Tetragonal ErRuNiSi2 from first principles

The starting structure is that of ErCo2Si2 (I4/mmm), with Co replaced by equal parts of Ru and Ni in one ordered arrangement.

How was it computed?
PBE: plane-wave DFT (VASP), gave the structure
MACE-MPA-0: machine-learned potential, relaxed for itself

Computing times, on virtual CPUs of a shared server
Method | k-points | One run
PBE (VASP) | 9×9×9 | 3.5 min on 16 CPUs
MACE-MPA-0 | n/a | under 1 s on 1 CPU
One run is the wall time to compute the 5-atom cell from scratch, at fixed geometry with those k-points, plus any analysis of its bands, orbitals and charges, which differs between methods.

The density of states is a broadened average over interpolated bands, and can be 20% or more from the value at the Fermi level itself. PBE: Without U the 4f levels lie too near the Fermi level. The spins were started parallel, and another order may lie lower.

Where are the atoms?
data_ErRuNiSi2
_symmetry_space_group_name_H-M 'I-4m2'
_symmetry_Int_Tables_number 119
_cell_length_a 3.969
_cell_length_b 3.969
_cell_length_c 10.044
_cell_angle_alpha 90
_cell_angle_beta 90
_cell_angle_gamma 90
loop_
_atom_site_label
_atom_site_fract_x
_atom_site_fract_y
_atom_site_fract_z
Si1 0 0 0.3758
Ni1 0 0.5 0.25
Ru1 0.5 0 0.25
Er1 0 0 0

What is known of its stability?
At 0 K, MACE-MPA-0 finds no imaginary vibration in a supercell of 40 atoms.

What does the calculation predict?
Property | PBE | MACE-MPA-0
Formation energy (eV/atom) | −0.827 | −0.870
Spin moment per atom (μB) | 0.51 | n/a
Volume per atom (Å³) | 15.82 | 15.73
Bulk modulus (GPa) | n/a | 149
Density of states at E_F (states/eV per atom) | 1.06 | n/a

It has no band gap in PBE, and the states at the Fermi level are mainly Er f.